Crystal record: Na3Li3Sb2 (P3m1)

This crystal was derived from Na3Li3As2 (P3m1; itself made from Na3As by substitution) by replacing As by Sb.

We optimised the atoms and lattice with plane-wave PBE in GPAW, keeping the symmetry. We then ran G0W0@PBEsol (VASP) and r2SCAN (VASP) on the result. For comparison we relaxed it with the machine-learned potential PET-MAD-S 1.6.

Computing times, on virtual CPUs of a shared server
Method | k-points | One run
PBE (GPAW) | 6×6×3 | 64 s on 2 CPUs
r2SCAN (VASP) | 6×6×3 | not given
HSE06@PBE (GPAW) | 3×3×2 | 50 s on 2 CPUs
G0W0@PBEsol (VASP) | 3×3×1 | not given
PET-MAD-S 1.6 | n/a | under 1 s on 1 CPU
One run is the wall time to compute the 8-atom cell from scratch, at fixed geometry with those k-points, plus any analysis of its bands, orbitals and charges, which differs between methods.

The G0W0@PBEsol gap is rough, as its k-mesh is coarse.

The crystal is trigonal (P3m1). Its primitive cell in extended XYZ format, in Å:
8
Lattice="5.0638 0 0 -2.5319 4.3854 0 0 0 8.955" pbc="T T T"
Li 2.532 1.462 8.155
Li 0 0 3.667
Li 0 2.924 6.805
Na 0 2.924 2.58
Na 2.532 1.462 5.18
Na 0 0 0.702
Sb 0 0 6.606
Sb 2.532 1.462 2.124

Property | Method and value
Band gap (eV) | PBE gives 0.93, G0W0@PBEsol gives 1.48, r2SCAN gives 1.33
Formation energy (eV/atom) | PBE gives −0.484, PET-MAD-S 1.6 gives −0.610
Volume per atom (Å³) | PBE gives 24.86, PET-MAD-S 1.6 gives 24.55
Bulk modulus (GPa) | PBE gives 22, PET-MAD-S 1.6 gives 21
Harmonic-mean electron mass (m_e) | PBE gives 0.122, r2SCAN gives 0.370
Harmonic-mean hole mass (m_e) | PBE gives 0.33, r2SCAN gives 0.44
Shear modulus (GPa) | PBE gives 11, PET-MAD-S 1.6 gives 11
Highest TO phonon at Γ (cm⁻¹) | PBE gives 307, PET-MAD-S 1.6 gives 314

In PBE the gap is direct; the valence edge is mainly Sb p; the conduction edge is mainly Sb s and Na s.

At 0 K, PBE finds no imaginary vibration at the zone centre.